Computed properties of CdHg2ZnS4 (Amm2)

CdHg2ZnS4 was built from Cd3ZnS4 (Amm2; itself made from CdS by substitution) by replacing 66.7% of the Cd by Hg in an ordered pattern.

How was it computed?
We optimised the atoms and lattice with plane-wave PBEsol in VASP, keeping the symmetry. For comparison we relaxed it with the machine-learned potential SevenNet-l3i5.

Computing times, on virtual CPUs of a shared server
Method | k-points | One run
PBEsol (VASP) | 6×4×4 | 1.9 min on 1 CPU
SevenNet-l3i5 | n/a | under 1 s on 1 CPU
One run is the wall time to compute the 8-atom cell from scratch, at fixed geometry with those k-points, plus any analysis of its bands, orbitals and charges, which differs between methods.

Spin-orbit coupling is left out of the properties listed below, though the crystal holds Hg. The formation energy's elemental references include the S8 molecule.

Where are the atoms?
The crystal is orthorhombic (Amm2). Its primitive cell in extended XYZ format, in Å:
8
Lattice="4.0466 0 0 0 4.0648 5.7477 0 -4.0648 5.7477" pbc="T T T"
S 0 1.926 7.085
S 0 -1.926 7.085
S 2.023 0 4.475
S 2.023 0 10.065
Zn 0 0 5.751
Cd 0 0 0.018
Hg 2.023 1.994 2.877
Hg 2.023 -1.994 2.877

Zn has 4 S at 2.34 to 2.39 Å; Cd has 4 S at 2.49 to 2.51 Å; Hg has 4 S at 2.52 to 2.55 Å.

What does the calculation predict?
Property | PBEsol | SevenNet-l3i5
Band gap (eV) | 0.28 | n/a
Formation energy (eV/atom) | −0.424 | −0.414
Volume per atom (Å³) | 23.64 | 25.03
Bulk modulus (GPa) | 64 | 53
Shear modulus (GPa) | 19 | 16
Debye temperature from elasticity (K) | 206 | 189

The PBEsol gap is so narrow that the bands may be crossed or inverted.

What is known of its stability?
At 0 K, PBEsol finds no imaginary vibration at the zone centre.